Relaxed structures: Ba8La

One point defect at a time was put into Ba8La: Ba vacancy (next to 10 Ba and 2 La); Ba vacancy (next to 11 Ba and 1 La). The perfect cell has 27 atoms. Its lattice was held, and the atoms relaxed.

Ba8La (I4/mmm), relaxed in PBEsol:
{"group": "I4/mmm", "cell": {"a": 12.645, "c": 6.05}, "sites": [["Ba", "8h", 0.16, 0.16, 0.5], ["Ba", "8i", 0, 0.3264, 0], ["La", "2a", 0, 0, 0]]}

A neutral Ba vacancy (next to 10 Ba and 2 La) in Ba8La (I4/mmm), 27-atom cell, relaxed in r2SCAN:
{"group": "Fmm2", "cell": {"a": 18.372, "b": 19.587, "c": 18.372}, "sites": [["Ba", "4a", 0, 0, 0.6844], ["Ba", "8c", 0, 0.1535, 0.1458], ["Ba", "8c", 0, 0.1651, 0.8561], ["Ba", "8d", 0.1222, 0, 0.4911], ["Ba", "8d", 0.171, 0, 0.848], ["Ba", "8d", 0.1756, 0, 0.1515], ["Ba", "16e", 0.1498, 0.1616, 0.3315], ["Ba", "16e", 0.1538, 0.1685, 0.6678], ["Ba", "16e", 0.1743, 0.1665, 0.9979], ["La", "4a", 0, 0, 0.989], ["La", "8c", 0, 0.1774, 0.5064]]}

A neutral Ba vacancy (next to 10 Ba and 2 La) in Ba8La (I4/mmm), 27-atom cell, relaxed in PBEsol:
{"group": "Fmm2", "cell": {"a": 17.883, "b": 18.151, "c": 17.883}, "sites": [["Ba", "4a", 0, 0, 0.67], ["Ba", "8c", 0, 0.1586, 0.1595], ["Ba", "8c", 0, 0.1641, 0.8437], ["Ba", "8d", 0.1358, 0, 0.4902], ["Ba", "8d", 0.1666, 0, 0.8391], ["Ba", "8d", 0.1699, 0, 0.1607], ["Ba", "16e", 0.1572, 0.1649, 0.3359], ["Ba", "16e", 0.1595, 0.1678, 0.6633], ["Ba", "16e", 0.1642, 0.1644, 0.9993], ["La", "4a", 0, 0, 0.9987], ["La", "8c", 0, 0.1803, 0.5055]]}

A neutral Ba vacancy (next to 11 Ba and 1 La) in Ba8La (I4/mmm), 27-atom cell, relaxed in r2SCAN:
{"group": "Imm2", "cell": {"a": 12.991, "b": 19.587, "c": 12.991}, "sites": [["Ba", "2a", 0, 0, 0.348], ["Ba", "4c", 0.1577, 0.5, 0.8371], ["Ba", "4c", 0.1682, 0.5, 0.156], ["Ba", "4c", 0.1728, 0.5, 0.5048], ["Ba", "4d", 0, 0.3318, 0.6757], ["Ba", "4d", 0, 0.3355, 0.3242], ["Ba", "8e", 0.157, 0.1591, 0.8361], ["Ba", "8e", 0.1601, 0.166, 0.1598], ["Ba", "8e", 0.1767, 0.1697, 0.4978], ["La", "2a", 0, 0, 0.0153], ["La", "4d", 0, 0.3322, 0.9963]]}

A neutral Ba vacancy (next to 11 Ba and 1 La) in Ba8La (I4/mmm), 27-atom cell, relaxed in PBEsol:
{"group": "Imm2", "cell": {"a": 12.645, "b": 18.151, "c": 12.645}, "sites": [["Ba", "2a", 0, 0, 0.3343], ["Ba", "4c", 0.1584, 0.5, 0.8385], ["Ba", "4c", 0.1623, 0.5, 0.157], ["Ba", "4c", 0.1716, 0.5, 0.5039], ["Ba", "4d", 0, 0.3326, 0.6749], ["Ba", "4d", 0, 0.3353, 0.3265], ["Ba", "8e", 0.1571, 0.1596, 0.8361], ["Ba", "8e", 0.1606, 0.1664, 0.1606], ["Ba", "8e", 0.1736, 0.1679, 0.4989], ["La", "2a", 0, 0, 0.0137], ["La", "4d", 0, 0.3325, 0.9971]]}
